Computed properties of Sn2CuIn2 (C2/m)

Sn2CuIn2 was modelled from Au2CuIn2 (C2/m; itself made from In by substitution) by replacing Au by Sn.

We optimised the atoms and lattice with plane-wave PBEsol in VASP, keeping the symmetry. For comparison we relaxed it with the machine-learned potential PET-OMat-S and r2SCAN (GPAW).

Computing times, on virtual CPUs of a shared Intel Xeon server
Method | k-points | One run
PBEsol (VASP) | 11×11×4 | not given
MN15-L (VASP) | 11×11×4 | not given
r2SCAN (GPAW) | 11×11×4 | 6 min on 8 CPUs
PET-OMat-S | n/a | under 1 s on 1 CPU
One run is the wall time to compute the 5-atom cell from scratch, at fixed geometry with those k-points, plus any analysis of its bands, orbitals and charges, which differs between methods.

The cell's proportions changed by 30% as it relaxed. The density of states is a broadened average over interpolated bands, and can be 20% or more from the value at the Fermi level itself.

data_Sn2CuIn2
_symmetry_space_group_name_H-M 'C2/m'
_symmetry_Int_Tables_number 12
_cell_length_a 4.401
_cell_length_b 4.377
_cell_length_c 11.888
_cell_angle_alpha 90
_cell_angle_beta 91.48
_cell_angle_gamma 90
loop_
_atom_site_label
_atom_site_fract_x
_atom_site_fract_y
_atom_site_fract_z
Cu1 0 0 0.5
In1 0.475 0 0.3567
Sn1 0.6488 0 0.1173

At 0 K, PET-OMat-S finds a vibration that is very soft or unstable.

Formation energy (eV/atom): PBEsol gives 0.019, PET-OMat-S gives 0.038, r2SCAN gives 0.051
Volume per atom (Å³): PBEsol gives 22.89, PET-OMat-S gives 24.22, r2SCAN gives 23.61
Bulk modulus (GPa): PET-OMat-S gives 50
Density of states at E_F (states/eV per atom): PBEsol gives 0.38, r2SCAN gives 0.39

It has no band gap in PBEsol. With 15×15×5 k-points in place of 11×11×4, PBEsol gives a density of states at E_F of 0.43 states/eV per atom. r2SCAN in the program VASP has no result, as its relaxation didn't settle in 14 steps.